Orthorhombic TiNb2TaC4 from first principles

The starting structure is that of TaC (Fm-3m), with 1/2 of the Ta replaced by Nb and 1/4 of the Ta replaced by Ti in one ordered arrangement.

Structure relaxed by r2SCAN in our DFT code. Relaxed separately: PBEsol (our DFT code) and the machine-learned potential PET-MAD-S 1.6.

Computing times, on virtual CPUs of a shared AMD EPYC server
Method | k-points | One run
r2SCAN (our DFT code) | 12×8×6 | 70 s on 1 CPU
PBEsol (our DFT code) | 12×8×6 | 45 s on 1 CPU
r2SCAN+D3(BJ)-ATM (our DFT code) | 12×8×6 | 42 s on 1 CPU
r2SCAN-L (VASP) | 12×8×6 | not given
HSE06 (our DFT code) | 10×7×5 | 55 s on 4 CPUs
PET-MAD-S 1.6 | n/a | under 1 s on 1 CPU
PBEsol+DMFT (w2dynamics) | 12×8×6 | not given
One run is the wall time to compute the 8-atom cell from scratch, at fixed geometry with those k-points, plus any analysis of its bands, orbitals and charges, which differs between methods. DMFT's k-points and times are for primitive cells, which can have fewer atoms, and one run covers its bands and all the iterations of its loop.

The formation energy's elemental references include diamond-cubic C. The resistivity is only the part that phonons cause in a perfect, ordered crystal, by the Boltzmann equation with harmonic phonons and no thermal expansion. In tests, half of 74 compounds measured 1.1 to 2 times r2SCAN's value, or 1.2 to 2.1 times PBEsol's, in part from their defects. A quarter measured more, carbides often several times as much, and a few about a third less than was computed. Spin-orbit coupling is left out, and can matter with Ta: in tests with Ta, W, Re, Ir and Pt, leaving it out put the resistivity 4 to 36% low. The mean over directions is the inverse of the mean conductivity, and is near a polycrystal's value.

Method | Formation energy (eV/atom) | Volume per atom (Å³) | Resistivity from phonons at 300 K (mean over directions), in μΩ cm | Bulk modulus (GPa)
r2SCAN | −0.823 | 10.96 | 20.5 | n/a
PBEsol | −0.747 | 10.74 | 16.5 | 313
PET-MAD-S 1.6 | −0.819 | 10.96 | n/a | 241

It has no band gap in r2SCAN, and the states at the Fermi level are mainly Nb d and C p. It has none in HSE06 either. Dynamical mean-field theory (PBEsol+DMFT in w2dynamics; U = 3 eV and J = 0.48 eV on Nb d; U = 3.7 eV and J = 0.57 eV on Ti d) describes the paramagnet at 600 K. Such results depend on U and J. The paramagnet is a Fermi liquid. It has a mass enhancement of 1.0 and no large unscreened d moment.

At 0 K, r2SCAN finds no imaginary vibration in a supercell of 192 atoms.

Orthorhombic, Pmmm (No. 47), with a = 3.140 Å, b = 4.448 Å, c = 6.279 Å
C 2r (0, 1/2, 0.252), 1b (1/2, 0, 0), 1d (1/2, 0, 1/2)
Ti 1h (1/2, 1/2, 1/2)
Nb 2q (0, 0, 0.255)
Ta 1f (1/2, 1/2, 0)